Relaxed structures: TiMoRh3Co3

Biaxial strain was applied to TiMoRh3Co3 in the (001) plane. Positive strain is tensile. The atoms and the rest of the lattice relaxed, so that the only stress is the imposed one.

TiMoRh3Co3 (P4mm), -0.8% biaxial strain in the (001) plane, relaxed in PBEsol:
{"group": "P4mm", "cell": {"a": 3.657, "c": 7.387}, "sites": [["Co", "1b", 0.5, 0.5, 0.4887], ["Co", "2c", 0, 0.5, 0.2607], ["Mo", "1a", 0, 0, 0.4851], ["Rh", "1b", 0.5, 0.5, 0.0121], ["Rh", "2c", 0, 0.5, 0.7404], ["Ti", "1a", 0, 0, 0.0119]]}

TiMoRh3Co3 (P4mm), +0.8% biaxial strain in the (001) plane, relaxed in PBEsol:
{"group": "P4mm", "cell": {"a": 3.716, "c": 7.274}, "sites": [["Co", "1b", 0.5, 0.5, 0.4887], ["Co", "2c", 0, 0.5, 0.261], ["Mo", "1a", 0, 0, 0.485], ["Rh", "1b", 0.5, 0.5, 0.0124], ["Rh", "2c", 0, 0.5, 0.7402], ["Ti", "1a", 0, 0, 0.0114]]}

TiMoRh3Co3 (P4mm), +1.6% biaxial strain in the (001) plane, relaxed in PBEsol:
{"group": "P4mm", "cell": {"a": 3.745, "c": 7.218}, "sites": [["Co", "1b", 0.5, 0.5, 0.4886], ["Co", "2c", 0, 0.5, 0.2612], ["Mo", "1a", 0, 0, 0.4849], ["Rh", "1b", 0.5, 0.5, 0.0126], ["Rh", "2c", 0, 0.5, 0.7401], ["Ti", "1a", 0, 0, 0.0111]]}

TiMoRh3Co3 (P4mm), +1.6% biaxial strain in the (001) plane, other dimensions held, relaxed in PBEsol:
{"group": "P4mm", "cell": {"a": 3.745, "c": 7.33}, "sites": [["Co", "1b", 0.5, 0.5, 0.489], ["Co", "2c", 0, 0.5, 0.2617], ["Mo", "1a", 0, 0, 0.4852], ["Rh", "1b", 0.5, 0.5, 0.0122], ["Rh", "2c", 0, 0.5, 0.7397], ["Ti", "1a", 0, 0, 0.0108]]}
